Relaxed structures: BaH4O3

One point defect at a time was put into BaH4O3: H vacancy (site 3 of 3); O vacancy (4-fold site); O interstitial. The perfect cell has 32 atoms. Its lattice was held, and the atoms relaxed.

BaH4O3 (Pmc21), relaxed in HSE06:
{"group": "Pmc2_1", "cell": {"a": 3.891, "b": 6.385, "c": 7.007}, "sites": [["Ba", "2a", 0, 0.1416, 0.007], ["H", "2b", 0.5, 0.1939, 0.6546], ["H", "2b", 0.5, 0.481, 0.1574], ["H", "4c", 0.1996, 0.3772, 0.4385], ["O", "2a", 0, 0.2943, 0.3913], ["O", "2b", 0.5, 0.0634, 0.7234], ["O", "2b", 0.5, 0.4602, 0.0214]]}

BaH4O3 (Pmc21), relaxed in PBEsol:
{"group": "Pmc2_1", "cell": {"a": 3.885, "b": 6.232, "c": 6.816}, "sites": [["Ba", "2a", 0, 0.1436, 0.002], ["H", "2b", 0.5, 0.1984, 0.6426], ["H", "2b", 0.5, 0.484, 0.1688], ["H", "4c", 0.2049, 0.3771, 0.4434], ["O", "2a", 0, 0.2934, 0.3879], ["O", "2b", 0.5, 0.0645, 0.7179], ["O", "2b", 0.5, 0.4721, 0.026]]}

BaH4O3 (Pmc21), relaxed in r2SCAN:
{"group": "Pmc2_1", "cell": {"a": 3.913, "b": 6.32, "c": 6.881}, "sites": [["Ba", "2a", 0, 0.147, 0.001], ["H", "2b", 0.5, 0.1928, 0.6439], ["H", "2b", 0.5, 0.4837, 0.1668], ["H", "4c", 0.1997, 0.3745, 0.4424], ["O", "2a", 0, 0.2932, 0.3904], ["O", "2b", 0.5, 0.0628, 0.7178], ["O", "2b", 0.5, 0.4677, 0.0273]]}

A neutral H vacancy (site 3 of 3) in BaH4O3 (Pmc21), 32-atom cell, spin-polarized, relaxed in HSE06:
31
Lattice="-3.8912 6.3849 0 -3.8912 -6.3849 0 3.8912 0 7.0073" pbc="T T T"
Ba -3.872 -5.458 0.042
Ba -3.885 0.922 0.057
O -1.936 2.935 0.194
O -5.845 2.953 0.183
H -2.051 -3.346 1.138
H -5.833 -1.243 1.088
H -1.9 -1.213 1.122
H -1.935 3.065 1.147
O -5.84 -0.406 1.564
O -1.907 -0.366 1.582
O -3.89 1.897 2.745
O 0.175 1.912 2.809
H -0.81 -3.989 3.014
H -3.126 2.435 3.091
H -0.535 2.515 3.155
O -2.088 -2.967 3.528
Ba -3.899 -0.882 3.542
Ba 0.014 -0.914 3.573
O -1.914 3.455 3.662
H -2.244 -3.252 4.434
H -2.031 -5.209 4.491
H -1.919 1.245 4.562
H -1.913 3.326 4.615
O -1.925 0.417 5.055
O 1.934 0.404 5.063
O -0.006 -1.885 6.238
O 0.008 4.489 6.246
H -0.781 -2.411 6.577
H 0.773 -2.405 6.582
H -0.769 3.981 6.607
H 0.785 3.975 6.595

A neutral H vacancy (site 3 of 3) in BaH4O3 (Pmc21), 32-atom cell, spin-polarized, relaxed in PBEsol:
31
Lattice="-3.8853 6.2316 0 -3.8853 -6.2316 0 3.8853 0 6.816" pbc="T T T"
Ba -3.875 -5.305 0.019
Ba -3.888 0.917 0.023
O -1.971 -3.271 0.236
O -1.94 2.949 0.237
H -5.816 -1.248 0.991
H -1.908 -1.225 1.025
H -2.109 -3.266 1.208
H -1.942 3.015 1.212
O -5.829 -0.401 1.486
O -1.92 -0.367 1.501
O -3.853 1.849 2.653
O 0.248 1.847 2.708
H -0.797 -3.89 2.953
H -3.064 2.381 3.043
H -0.502 2.417 3.081
Ba -3.897 -0.861 3.422
Ba 0.012 -0.899 3.434
O -2.051 -2.923 3.451
O -1.883 3.287 3.572
H -2.109 -5.086 4.226
H -2.225 -3.22 4.367
H -1.912 1.25 4.356
H -1.886 3.228 4.548
O -1.923 0.419 4.878
O 1.919 0.426 4.877
O -0.012 -1.838 6.039
O -0.014 4.386 6.077
H -0.808 -2.348 6.433
H 0.785 -2.347 6.439
H -0.806 3.889 6.494
H 0.788 3.884 6.469

A neutral H vacancy (site 3 of 3) in BaH4O3 (Pmc21), 32-atom cell, spin-polarized, relaxed in r2SCAN:
31
Lattice="-3.9134 6.3196 0 -3.9134 -6.3196 0 3.9134 0 6.8811" pbc="T T T"
Ba -3.899 -5.362 0.009
Ba -3.913 0.947 0.012
O -1.968 -3.345 0.223
O -1.953 2.959 0.235
H -5.862 -1.229 1.003
H -1.919 -1.204 1.033
H -2.079 -3.302 1.184
H -1.951 3.05 1.197
O -5.875 -0.399 1.498
O -1.931 -0.366 1.516
O -3.897 1.865 2.69
O 0.206 1.87 2.757
H -0.798 -3.973 2.986
H -3.127 2.393 3.061
H -0.515 2.45 3.123
Ba -3.926 -0.903 3.444
O -2.075 -2.968 3.514
Ba 0.011 -0.935 3.461
O -1.924 3.372 3.626
H -2.076 -5.179 4.312
H -2.241 -3.251 4.424
H -1.93 1.229 4.403
H -1.928 3.274 4.587
O -1.939 0.417 4.928
O 1.948 0.409 4.934
O -0.012 -1.861 6.115
O -0.001 4.46 6.14
H -0.792 -2.368 6.485
H 0.773 -2.362 6.488
H -0.781 3.963 6.526
H 0.783 3.962 6.514

A neutral O vacancy (4-fold site) in BaH4O3 (Pmc21), 32-atom cell, relaxed in HSE06:
31
Lattice="-3.8912 6.3849 0 -3.8912 -6.3849 0 3.8912 0 7.0073" pbc="T T T"
Ba -3.891 0.974 0.097
O -1.973 -3.414 0.282
O -1.918 2.971 0.282
H -5.92 -1.158 1.125
H -1.863 -1.158 1.125
H -1.957 -3.286 1.237
H -1.934 3.099 1.237
O -5.905 -0.304 1.571
O -1.877 -0.304 1.571
H -3.516 -4.464 2.75
O -3.891 1.88 2.786
H -0.375 1.921 2.75
H -0.777 -3.949 3.077
H -3.114 2.436 3.077
Ba -3.891 -0.956 3.504
O -1.895 -2.835 3.608
Ba 0 -0.953 3.629
O -1.996 3.55 3.608
H -1.915 -5.121 4.517
H -2.053 -3.091 4.521
H -1.976 1.264 4.517
H -1.838 3.293 4.521
O -1.93 0.467 5.055
O 1.93 0.467 5.055
O 0 4.455 6.244
O 0 -1.817 6.368
H -0.78 3.968 6.626
H 0.78 3.968 6.626
H -0.775 -2.352 6.693
H 0.775 -2.352 6.693
Ba 0 -5.455 6.95

A neutral O vacancy (4-fold site) in BaH4O3 (Pmc21), 32-atom cell, relaxed in PBEsol:
31
Lattice="-3.8853 6.2316 0 -3.8853 -6.2316 0 3.8853 0 6.816" pbc="T T T"
Ba -3.885 0.989 0.074
O -1.979 -3.237 0.369
O -1.906 2.995 0.369
H -5.91 -1.154 1.045
H -1.861 -1.154 1.045
H -1.981 -3.16 1.348
H -1.904 3.071 1.348
O -5.907 -0.285 1.501
O -1.864 -0.285 1.501
H -3.499 -4.395 2.673
O -3.885 1.799 2.717
H -0.386 1.836 2.673
H -0.803 -3.856 3.008
H -3.082 2.375 3.008
O -1.912 -2.834 3.445
Ba -3.885 -0.923 3.371
O -1.974 3.397 3.445
Ba 0 -0.947 3.512
H -1.893 -4.981 4.292
H -1.992 1.251 4.292
H -2.153 -3.074 4.36
H -1.733 3.158 4.36
O -1.92 0.479 4.889
O 1.92 0.479 4.889
O 0 4.294 6.037
O 0 -1.758 6.189
H -0.802 3.856 6.503
H 0.802 3.856 6.503
H -0.795 -2.281 6.572
H 0.795 -2.281 6.572
Ba 0 -5.289 6.74

A neutral O vacancy (4-fold site) in BaH4O3 (Pmc21), 32-atom cell, relaxed in r2SCAN:
31
Lattice="-3.9134 6.3196 0 -3.9134 -6.3196 0 3.9134 0 6.8811" pbc="T T T"
Ba -3.913 1.001 0.057
O -1.985 -3.326 0.329
O -1.928 2.994 0.329
H -5.953 -1.143 1.04
H -1.874 -1.143 1.04
H -1.968 -3.231 1.292
H -1.945 3.088 1.292
O -5.941 -0.297 1.509
O -1.886 -0.297 1.509
H -3.538 -4.436 2.695
O -3.913 1.835 2.743
H -0.375 1.883 2.695
H -0.784 -3.935 3.052
H -3.129 2.384 3.052
Ba -3.913 -0.977 3.404
Ba 0 -0.973 3.521
O -1.913 -2.866 3.567
O -2 3.454 3.567
H -1.939 -5.077 4.355
H -1.974 1.243 4.355
H -2.071 -3.083 4.493
H -1.842 3.236 4.493
O -1.931 0.464 4.927
O 1.931 0.464 4.927
O 0 4.416 6.127
O 0 -1.786 6.25
H -0.785 3.95 6.54
H 0.785 3.95 6.54
H -0.78 -2.306 6.603
H 0.78 -2.306 6.603
Ba 0 -5.353 6.785

A neutral O interstitial in BaH4O3 (Pmc21), 32-atom cell, relaxed in HSE06:
33
Lattice="-3.8912 6.3849 0 -3.8912 -6.3849 0 3.8912 0 7.0073" pbc="T T T"
Ba -3.855 -5.475 0.011
Ba -3.888 0.91 0.05
O -1.892 2.926 0.096
O -1.901 -3.396 0.324
H -1.853 3.1 1.042
H -5.865 -1.194 1.098
H -1.951 -1.23 1.112
H -1.909 -3.344 1.282
O -5.818 -0.342 1.543
O -1.98 -0.38 1.565
O 0.029 1.862 2.653
O -3.969 1.784 2.767
H -0.782 2.4 2.785
H -3.183 2.375 2.9
H -3.132 -3.968 3.052
H -0.829 -4.038 3.094
O -2.044 3.523 3.177
Ba -0.076 -0.826 3.489
Ba -3.947 -0.934 3.591
O -1.984 -2.954 3.658
O -1.7 3.194 4.543
H -1.961 -5.168 4.579
H -1.997 -3.086 4.611
H -1.892 1.255 4.737
O 1.902 0.376 5.046
O -1.937 0.355 5.088
H -2.451 3.529 5.063
O 0.14 -2.027 6.17
O 0.075 4.59 6.412
H -0.683 -2.501 6.479
H 0.854 4.013 6.642
H 0.86 -2.466 6.728
H -0.694 4.043 6.71

A neutral O interstitial in BaH4O3 (Pmc21), 32-atom cell, relaxed in PBEsol:
33
Lattice="-3.8853 6.2316 0 -3.8853 -6.2316 0 3.8853 0 6.816" pbc="T T T"
Ba -3.875 0.89 0.02
O -1.868 2.935 0.1
O -1.88 -3.237 0.375
H -5.861 -1.187 0.973
H -1.936 -1.237 1.025
H -1.815 3.063 1.07
H -1.893 -3.25 1.351
O -1.978 -0.374 1.49
O -5.802 -0.34 1.457
O 0.025 1.819 2.571
O -3.973 1.709 2.682
H -0.812 2.362 2.703
H -3.163 2.317 2.801
H -3.115 -3.865 3.024
O -2.058 3.395 3.038
H -0.846 -3.956 3.06
Ba -0.075 -0.815 3.356
Ba -3.949 -0.935 3.473
O -1.981 -2.962 3.609
H -1.957 -5.008 4.385
O -1.763 3.109 4.444
H -1.999 -3.029 4.583
H -1.894 1.258 4.588
O -1.925 0.333 4.928
O 1.899 0.377 4.878
H -2.56 3.482 4.934
O 0.182 -2.002 5.975
O 0.076 4.485 6.209
H -0.677 -2.459 6.316
H 0.883 3.914 6.48
H 0.917 -2.425 6.603
H -0.706 3.942 6.562
Ba 0.042 -5.328 6.789

A neutral O interstitial in BaH4O3 (Pmc21), 32-atom cell, relaxed in r2SCAN:
33
Lattice="-3.9134 6.3196 0 -3.9134 -6.3196 0 3.9134 0 6.8811" pbc="T T T"
Ba -3.916 0.935 0.004
O -1.906 2.946 0.109
O -1.921 -3.313 0.364
H -5.891 -1.17 0.996
H -1.96 -1.2 1.029
H -1.861 3.095 1.062
H -1.93 -3.294 1.327
O -1.997 -0.357 1.503
O -5.846 -0.335 1.478
O 0.035 1.822 2.619
O -3.99 1.739 2.731
H -0.785 2.357 2.743
H -3.192 2.324 2.856
H -3.149 -3.95 3.042
H -0.825 -4.02 3.081
O -2.048 3.446 3.096
Ba -0.068 -0.866 3.379
Ba -3.963 -0.964 3.492
O -1.988 -2.975 3.644
H -1.974 -5.131 4.428
O -1.703 3.157 4.498
H -2.002 -3.071 4.605
H -1.907 1.211 4.594
O 1.911 0.36 4.924
O -1.949 0.315 4.963
H -2.467 3.515 4.994
O 0.142 -1.981 6.063
O 0.063 4.561 6.301
H -0.694 -2.442 6.379
H 0.852 3.991 6.543
H 0.859 -2.409 6.647
H -0.708 4.02 6.618
Ba 0.033 -5.378 6.848
